Relaxed structures: Cd2Hg5Te7

In Cd2Hg5Te7, every Te atom was replaced by S or Se. Each began in the structure of Cd2Hg5Te7, and the atoms and the lattice relaxed within its symmetry.

Cd2Hg5Te7 (R3m), relaxed in WC (SIESTA):
{"group": "R3m", "cell": {"a": 4.648, "c": 79.416}, "sites": [["Cd", "3a", 0, 0, 0.1431], ["Cd", "3a", 0, 0, 0.5713], ["Hg", "3a", 0, 0, 0.2854], ["Hg", "3a", 0, 0, 0.429], ["Hg", "3a", 0, 0, 0.7145], ["Hg", "3a", 0, 0, 0.8572], ["Hg", "3a", 0, 0, 0.9999], ["Te", "3a", 0, 0, 0.1074], ["Te", "3a", 0, 0, 0.2495], ["Te", "3a", 0, 0, 0.3931], ["Te", "3a", 0, 0, 0.5356], ["Te", "3a", 0, 0, 0.6786], ["Te", "3a", 0, 0, 0.8213], ["Te", "3a", 0, 0, 0.9641]]}

Cd2Hg5S7 (R3m), relaxed in WC (SIESTA):
{"group": "R3m", "cell": {"a": 4.178, "c": 71.498}, "sites": [["Cd", "3a", 0, 0, 0.4287], ["Cd", "3a", 0, 0, 0.8568], ["Hg", "3a", 0, 0, 0.0001], ["Hg", "3a", 0, 0, 0.1429], ["Hg", "3a", 0, 0, 0.2855], ["Hg", "3a", 0, 0, 0.5709], ["Hg", "3a", 0, 0, 0.7148], ["S", "3a", 0, 0, 0.036], ["S", "3a", 0, 0, 0.1788], ["S", "3a", 0, 0, 0.3214], ["S", "3a", 0, 0, 0.4642], ["S", "3a", 0, 0, 0.6068], ["S", "3a", 0, 0, 0.7507], ["S", "3a", 0, 0, 0.8923]]}

Cd2Hg5Se7 (R3m), relaxed in r2SCAN (VASP):
{"group": "R3m", "cell": {"a": 4.371, "c": 74.777}, "sites": [["Cd", "3a", 0, 0, 0.4286], ["Cd", "3a", 0, 0, 0.8568], ["Hg", "3a", 0, 0, 0.0001], ["Hg", "3a", 0, 0, 0.1429], ["Hg", "3a", 0, 0, 0.2855], ["Hg", "3a", 0, 0, 0.5711], ["Hg", "3a", 0, 0, 0.7147], ["Se", "3a", 0, 0, 0.0359], ["Se", "3a", 0, 0, 0.1788], ["Se", "3a", 0, 0, 0.3214], ["Se", "3a", 0, 0, 0.4643], ["Se", "3a", 0, 0, 0.6069], ["Se", "3a", 0, 0, 0.7506], ["Se", "3a", 0, 0, 0.8924]]}

Cd2Hg5Se7 (R3m), relaxed in WC (SIESTA):
{"group": "R3m", "cell": {"a": 4.375, "c": 74.813}, "sites": [["Cd", "3a", 0, 0, 0.4287], ["Cd", "3a", 0, 0, 0.8567], ["Hg", "3a", 0, 0, 0.0002], ["Hg", "3a", 0, 0, 0.1429], ["Hg", "3a", 0, 0, 0.2855], ["Hg", "3a", 0, 0, 0.5708], ["Hg", "3a", 0, 0, 0.7149], ["Se", "3a", 0, 0, 0.0361], ["Se", "3a", 0, 0, 0.1788], ["Se", "3a", 0, 0, 0.3214], ["Se", "3a", 0, 0, 0.4643], ["Se", "3a", 0, 0, 0.6067], ["Se", "3a", 0, 0, 0.7507], ["Se", "3a", 0, 0, 0.8923]]}
